Relaxed structures: Ga2PAs

In Ga2PAs, every P atom was replaced by N or Sb. Each began in the structure of Ga2PAs, and the atoms and the lattice relaxed within its symmetry.

Ga2PAs (C2/m), relaxed in revPBE (SIESTA):
{"group": "C2/m", "cell": {"a": 13.578, "b": 4.043, "c": 7.007, "beta": 99.88}, "sites": [["As", "4i", 0.1631, 0.5, 0.7215], ["Ga", "4i", 0.0947, 0.5, 0.0393], ["Ga", "4i", 0.0948, 0, 0.5241], ["P", "4i", 0.1579, 0, 0.2193]]}

Ga2NAs (C2/m), relaxed in PBEsol (VASP):
{"group": "C2/m", "cell": {"a": 12.292, "b": 3.546, "c": 6.223, "beta": 100.01}, "sites": [["As", "4i", 0.1874, 0.5, 0.7349], ["Ga", "4i", 0.0999, 0, 0.5017], ["Ga", "4i", 0.0999, 0.5, 0.0645], ["N", "4i", 0.1517, 0, 0.2192]]}

Ga2NAs (C2/m), relaxed in revPBE (SIESTA):
{"group": "C2/m", "cell": {"a": 12.616, "b": 3.672, "c": 6.413, "beta": 99.95}, "sites": [["As", "4i", 0.1871, 0.5, 0.7329], ["Ga", "4i", 0.1005, 0.5, 0.0643], ["Ga", "4i", 0.1007, 0, 0.5016], ["N", "4i", 0.1516, 0, 0.2192]]}

Ga2SbAs (C2/m), relaxed in PBEsol (VASP):
{"group": "C2/m", "cell": {"a": 13.942, "b": 4.171, "c": 7.218, "beta": 100.01}, "sites": [["As", "4i", 0.1476, 0.5, 0.7154], ["Ga", "4i", 0.0893, 0.5, 0.019], ["Ga", "4i", 0.0893, 0, 0.5391], ["Sb", "4i", 0.1599, 0, 0.2198]]}

Ga2SbAs (C2/m), relaxed in revPBE (SIESTA):
{"group": "C2/m", "cell": {"a": 14.373, "b": 4.318, "c": 7.466, "beta": 100.03}, "sites": [["As", "4i", 0.1484, 0.5, 0.7157], ["Ga", "4i", 0.0898, 0.5, 0.0199], ["Ga", "4i", 0.0898, 0, 0.5381], ["Sb", "4i", 0.1599, 0, 0.2191]]}
